Relaxed structures: InGa3AsSb3

Hydrostatic pressure was applied to InGa3AsSb3. The atoms and the lattice relaxed at each pressure.

InGa3AsSb3 (Cm), relaxed in r2SCAN:
{"group": "Cm", "cell": {"a": 6.274, "b": 5.477, "c": 10.903, "beta": 91.05}, "sites": [["As", "2a", 0.4999, 0.5, 0.0172], ["Ga", "2a", 0.0507, 0, 0.5372], ["Ga", "2a", 0.0848, 0.5, 0.068], ["Ga", "2a", 0.2922, 0.5, 0.308], ["In", "2a", 0.3203, 0, 0.8399], ["Sb", "2a", 0.2294, 0, 0.2381], ["Sb", "2a", 0.2745, 0.5, 0.7375], ["Sb", "2a", 0.4982, 0, 0.5042]]}

InGa3AsSb3 (Cm), relaxed in PBEsol:
{"group": "Cm", "cell": {"a": 6.22, "b": 5.444, "c": 10.745, "beta": 91.6}, "sites": [["As", "2a", 0.4947, 0.5, 0.0148], ["Ga", "2a", 0.0532, 0, 0.5407], ["Ga", "2a", 0.0815, 0.5, 0.0658], ["Ga", "2a", 0.2986, 0.5, 0.3096], ["In", "2a", 0.3147, 0, 0.8372], ["Sb", "2a", 0.2362, 0, 0.2391], ["Sb", "2a", 0.2742, 0.5, 0.7403], ["Sb", "2a", 0.4969, 0, 0.5026]]}

InGa3AsSb3 (Cm), relaxed in r2SCAN+SOC:
{"group": "Cm", "cell": {"a": 6.276, "b": 5.475, "c": 10.909, "beta": 91.02}, "sites": [["As", "2a", 0.4997, 0.5, 0.0169], ["Ga", "2a", 0.0506, 0, 0.5374], ["Ga", "2a", 0.0849, 0.5, 0.068], ["Ga", "2a", 0.2926, 0.5, 0.3081], ["In", "2a", 0.3207, 0, 0.84], ["Sb", "2a", 0.2296, 0, 0.238], ["Sb", "2a", 0.2743, 0.5, 0.7376], ["Sb", "2a", 0.4976, 0, 0.5038]]}

InGa3AsSb3 (Cm), relaxed in HISS+SOC:
{"group": "Cm", "cell": {"a": 6.327, "b": 5.424, "c": 10.795, "beta": 91.62}, "sites": [["As", "2a", 0.0018, 0, 0.0166], ["Ga", "2a", 0.0665, 0, 0.5504], ["Ga", "2a", 0.0874, 0.5, 0.0657], ["Ga", "2a", 0.2906, 0.5, 0.3043], ["In", "2a", 0.3159, 0, 0.8394], ["Sb", "2a", 0.0065, 0.5, 0.5018], ["Sb", "2a", 0.2173, 0, 0.2367], ["Sb", "2a", 0.2642, 0.5, 0.7351]]}

InGa3AsSb3 (Cm), relaxed in HSE06:
{"group": "Cm", "cell": {"a": 6.363, "b": 5.431, "c": 10.808, "beta": 92.15}, "sites": [["As", "2a", 0.4977, 0.5, 0.0132], ["Ga", "2a", 0.0643, 0, 0.5519], ["Ga", "2a", 0.0872, 0.5, 0.0683], ["Ga", "2a", 0.2999, 0.5, 0.3093], ["In", "2a", 0.3163, 0, 0.8395], ["Sb", "2a", 0.0001, 0.5, 0.4983], ["Sb", "2a", 0.2242, 0, 0.2347], ["Sb", "2a", 0.2603, 0.5, 0.7348]]}

InGa3AsSb3 (Cm), at 1.5 GPa, relaxed in r2SCAN:
{"group": "Cm", "cell": {"a": 6.223, "b": 5.438, "c": 10.788, "beta": 91.22}, "sites": [["As", "2a", 0.498, 0.5, 0.0156], ["Ga", "2a", 0.0495, 0, 0.5372], ["Ga", "2a", 0.0843, 0.5, 0.0679], ["Ga", "2a", 0.294, 0.5, 0.3087], ["In", "2a", 0.3208, 0, 0.8395], ["Sb", "2a", 0.232, 0, 0.2389], ["Sb", "2a", 0.2754, 0.5, 0.7388], ["Sb", "2a", 0.4961, 0, 0.5035]]}

InGa3AsSb3 (Cm), at 1.5 GPa, relaxed in PBEsol:
{"group": "Cm", "cell": {"a": 6.182, "b": 5.401, "c": 10.644, "beta": 91.71}, "sites": [["As", "2a", 0.4932, 0.5, 0.013], ["Ga", "2a", 0.0537, 0, 0.5419], ["Ga", "2a", 0.0815, 0.5, 0.0665], ["Ga", "2a", 0.2999, 0.5, 0.31], ["In", "2a", 0.3161, 0, 0.8372], ["Sb", "2a", 0.2363, 0, 0.2391], ["Sb", "2a", 0.2733, 0.5, 0.7407], ["Sb", "2a", 0.496, 0, 0.5015]]}

InGa3AsSb3 (Cm), at 1.5 GPa, relaxed in r2SCAN+SOC:
{"group": "Cm", "cell": {"a": 6.223, "b": 5.438, "c": 10.792, "beta": 91.19}, "sites": [["As", "2a", 0.4981, 0.5, 0.0155], ["Ga", "2a", 0.0492, 0, 0.5371], ["Ga", "2a", 0.0844, 0.5, 0.0677], ["Ga", "2a", 0.2939, 0.5, 0.3087], ["In", "2a", 0.3209, 0, 0.8394], ["Sb", "2a", 0.2323, 0, 0.239], ["Sb", "2a", 0.2755, 0.5, 0.739], ["Sb", "2a", 0.4957, 0, 0.5035]]}

InGa3AsSb3 (Cm), at 1.5 GPa, relaxed in HISS+SOC:
{"group": "Cm", "cell": {"a": 6.256, "b": 5.389, "c": 10.692, "beta": 91.93}, "sites": [["As", "2a", 0.0003, 0, 0.0158], ["Ga", "2a", 0.0611, 0, 0.5475], ["Ga", "2a", 0.0864, 0.5, 0.0654], ["Ga", "2a", 0.2954, 0.5, 0.3079], ["In", "2a", 0.3146, 0, 0.8385], ["Sb", "2a", 0.0008, 0.5, 0.5015], ["Sb", "2a", 0.2261, 0, 0.237], ["Sb", "2a", 0.2653, 0.5, 0.7365]]}

InGa3AsSb3 (Cm), at 1.5 GPa, relaxed in HSE06:
{"group": "Cm", "cell": {"a": 6.313, "b": 5.389, "c": 10.702, "beta": 92.37}, "sites": [["As", "2a", 0.4957, 0.5, 0.0111], ["Ga", "2a", 0.0634, 0, 0.5521], ["Ga", "2a", 0.0871, 0.5, 0.069], ["Ga", "2a", 0.3022, 0.5, 0.3107], ["In", "2a", 0.3173, 0, 0.8395], ["Sb", "2a", 0.2264, 0, 0.2349], ["Sb", "2a", 0.2605, 0.5, 0.7356], ["Sb", "2a", 0.4975, 0, 0.4971]]}

InGa3AsSb3 (Cm), at 3 GPa, relaxed in r2SCAN:
{"group": "Cm", "cell": {"a": 6.179, "b": 5.405, "c": 10.693, "beta": 91.33}, "sites": [["As", "2a", 0.4968, 0.5, 0.0145], ["Ga", "2a", 0.0488, 0, 0.5374], ["Ga", "2a", 0.0837, 0.5, 0.0676], ["Ga", "2a", 0.295, 0.5, 0.3091], ["In", "2a", 0.3208, 0, 0.8389], ["Sb", "2a", 0.234, 0, 0.2395], ["Sb", "2a", 0.2759, 0.5, 0.7397], ["Sb", "2a", 0.4951, 0, 0.5032]]}

InGa3AsSb3 (Cm), at 3 GPa, relaxed in PBEsol:
{"group": "Cm", "cell": {"a": 6.148, "b": 5.361, "c": 10.559, "beta": 91.81}, "sites": [["As", "2a", 0.4919, 0.5, 0.0117], ["Ga", "2a", 0.0545, 0, 0.5432], ["Ga", "2a", 0.0814, 0.5, 0.067], ["Ga", "2a", 0.3013, 0.5, 0.3104], ["In", "2a", 0.3169, 0, 0.8373], ["Sb", "2a", 0.2364, 0, 0.239], ["Sb", "2a", 0.2722, 0.5, 0.7408], ["Sb", "2a", 0.4954, 0, 0.5005]]}

InGa3AsSb3 (Cm), at 3 GPa, relaxed in r2SCAN+SOC:
{"group": "Cm", "cell": {"a": 6.177, "b": 5.404, "c": 10.697, "beta": 91.29}, "sites": [["As", "2a", 0.4968, 0.5, 0.0145], ["Ga", "2a", 0.0486, 0, 0.5372], ["Ga", "2a", 0.0837, 0.5, 0.0675], ["Ga", "2a", 0.2948, 0.5, 0.3091], ["In", "2a", 0.3212, 0, 0.8391], ["Sb", "2a", 0.2339, 0, 0.2396], ["Sb", "2a", 0.2763, 0.5, 0.7399], ["Sb", "2a", 0.4948, 0, 0.5032]]}

InGa3AsSb3 (Cm), at 3 GPa, relaxed in HISS+SOC:
{"group": "Cm", "cell": {"a": 6.204, "b": 5.356, "c": 10.607, "beta": 92.08}, "sites": [["As", "2a", 0.499, 0.5, 0.0149], ["Ga", "2a", 0.0593, 0, 0.5467], ["Ga", "2a", 0.0857, 0.5, 0.0654], ["Ga", "2a", 0.2971, 0.5, 0.309], ["In", "2a", 0.3145, 0, 0.838], ["Sb", "2a", 0.2295, 0, 0.2374], ["Sb", "2a", 0.2663, 0.5, 0.7373], ["Sb", "2a", 0.4987, 0, 0.5012]]}

InGa3AsSb3 (Cm), at 3 GPa, relaxed in HSE06:
{"group": "Cm", "cell": {"a": 6.267, "b": 5.352, "c": 10.613, "beta": 92.48}, "sites": [["As", "2a", 0.4939, 0.5, 0.0098], ["Ga", "2a", 0.063, 0, 0.5522], ["Ga", "2a", 0.0866, 0.5, 0.0694], ["Ga", "2a", 0.3038, 0.5, 0.3116], ["In", "2a", 0.3176, 0, 0.8394], ["Sb", "2a", 0.2284, 0, 0.235], ["Sb", "2a", 0.261, 0.5, 0.7362], ["Sb", "2a", 0.4957, 0, 0.4965]]}

InGa3AsSb3 (Cm), at 6 GPa, relaxed in r2SCAN:
{"group": "Cm", "cell": {"a": 6.102, "b": 5.346, "c": 10.535, "beta": 91.45}, "sites": [["As", "2a", 0.4949, 0.5, 0.0133], ["Ga", "2a", 0.0486, 0, 0.5375], ["Ga", "2a", 0.0827, 0.5, 0.0673], ["Ga", "2a", 0.296, 0.5, 0.3093], ["In", "2a", 0.3209, 0, 0.8383], ["Sb", "2a", 0.2358, 0, 0.2404], ["Sb", "2a", 0.2768, 0.5, 0.741], ["Sb", "2a", 0.4942, 0, 0.5029]]}

InGa3AsSb3 (Cm), at 6 GPa, relaxed in PBEsol:
{"group": "Cm", "cell": {"a": 6.075, "b": 5.304, "c": 10.415, "beta": 91.88}, "sites": [["As", "2a", 0.4907, 0.5, 0.0109], ["Ga", "2a", 0.0545, 0, 0.5434], ["Ga", "2a", 0.0805, 0.5, 0.0667], ["Ga", "2a", 0.302, 0.5, 0.3107], ["In", "2a", 0.3168, 0, 0.8366], ["Sb", "2a", 0.2379, 0, 0.2396], ["Sb", "2a", 0.2726, 0.5, 0.7417], ["Sb", "2a", 0.495, 0, 0.5005]]}

InGa3AsSb3 (Cm), at 6 GPa, relaxed in r2SCAN+SOC:
{"group": "Cm", "cell": {"a": 6.1, "b": 5.346, "c": 10.539, "beta": 91.41}, "sites": [["As", "2a", 0.495, 0.5, 0.0135], ["Ga", "2a", 0.0483, 0, 0.5372], ["Ga", "2a", 0.0825, 0.5, 0.067], ["Ga", "2a", 0.2957, 0.5, 0.3092], ["In", "2a", 0.3209, 0, 0.8382], ["Sb", "2a", 0.2361, 0, 0.2406], ["Sb", "2a", 0.2773, 0.5, 0.7412], ["Sb", "2a", 0.4942, 0, 0.5031]]}

InGa3AsSb3 (Cm), at 6 GPa, relaxed in HISS+SOC:
{"group": "Cm", "cell": {"a": 6.082, "b": 5.305, "c": 10.502, "beta": 91.92}, "sites": [["As", "2a", 0.4961, 0.5, 0.0159], ["Ga", "2a", 0.0563, 0, 0.5432], ["Ga", "2a", 0.0815, 0.5, 0.0629], ["Ga", "2a", 0.2988, 0.5, 0.3102], ["In", "2a", 0.3113, 0, 0.8364], ["Sb", "2a", 0.2369, 0, 0.2393], ["Sb", "2a", 0.2714, 0.5, 0.7396], ["Sb", "2a", 0.4977, 0, 0.5025]]}

InGa3AsSb3 (Cm), at 6 GPa, relaxed in HSE06:
{"group": "Cm", "cell": {"a": 6.192, "b": 5.285, "c": 10.471, "beta": 92.68}, "sites": [["As", "2a", 0.4912, 0.5, 0.0075], ["Ga", "2a", 0.0634, 0, 0.5534], ["Ga", "2a", 0.0862, 0.5, 0.0702], ["Ga", "2a", 0.3065, 0.5, 0.313], ["In", "2a", 0.3185, 0, 0.8395], ["Sb", "2a", 0.23, 0, 0.2349], ["Sb", "2a", 0.2605, 0.5, 0.7365], ["Sb", "2a", 0.4938, 0, 0.495]]}
